Monoclinic Hf2SnPtS8 from first principles

The starting structure is that of SnS2 (Fd-3m), with 1/2 of the Sn replaced by Hf and 1/4 of the Sn replaced by Pt in one ordered arrangement.

Our DFT code relaxed the cell in HSE06, with our DFT code's soft PAW datasets, plane waves to 420 eV, Gaussian smearing of 0.02 eV. A copy was also relaxed with r2SCAN (our DFT code) and the machine-learned potential MACE-MPA-0.

Computing times, on virtual CPUs of a shared AMD EPYC server
Method | k-points | One run
HSE06 (our DFT code) | 4×4×4 | 66 s on 4 CPUs
HSE06 (VASP) | 2×2×2 | not given
r2SCAN (our DFT code) | 4×4×4 | 62 s on 1 CPU
GLLB-SC (GPAW) | 4×4×4 | not given
mTASK (VASP) | 4×4×4 | not given
LC-ωPBE (VASP) | 3×3×2 | not given
MACE-MPA-0 | n/a | under 1 s on 1 CPU
One run is the wall time to compute the 12-atom cell from scratch, at fixed geometry with those k-points, plus any analysis of its bands, orbitals and charges, which differs between methods. Semilocal runs correct the energies, forces and stresses of HSE06 (VASP) for a coarse k-mesh, and a single run's time leaves them out.

Spin-orbit coupling is left out of the properties listed below, though the crystal holds Pt. The formation energy's elemental references include the S8 molecule.

Band gap (eV): HSE06 gives 1.47, r2SCAN gives 0.82
Formation energy (eV/atom): HSE06 gives −1.031, r2SCAN gives −1.088, MACE-MPA-0 gives −0.908
Volume per atom (Å³): HSE06 gives 22.57, r2SCAN gives 22.53, MACE-MPA-0 gives 22.72
Bulk modulus (GPa): MACE-MPA-0 gives 44

In HSE06 the gap is indirect; the valence edge is mainly S p; the conduction edge is mainly Pt d and S p. LC-ωPBE typically makes a semiconductor's gap 4.5 eV too wide. The hybrid LC-ωPBE in the program VASP disagrees on the band gap, giving 6.11 eV.

At 0 K, PBEsol in our DFT code finds it unstable, with imaginary vibration at the zone centre (down to 72i cm⁻¹).

The crystal is monoclinic (C2/m). Its primitive cell in fractional coordinates:
a, b, c = 7.129, 7.129, 7.247 Å; α, β, γ = 118.12°, 118.12°, 61.58°
S 0.2727 0.7309 0.2393
S 0.7309 0.2727 0.2393
S 0.2632 0.2632 0.7658
S 0.2429 0.2429 0.2346
S 0.7273 0.2691 0.7607
S 0.2691 0.7273 0.7607
S 0.7368 0.7368 0.2342
S 0.7571 0.7571 0.7654
Sn 0.5 0.5 0.5
Hf 0.5 0 0
Hf 0 0.5 0
Pt 0.5 0.5 0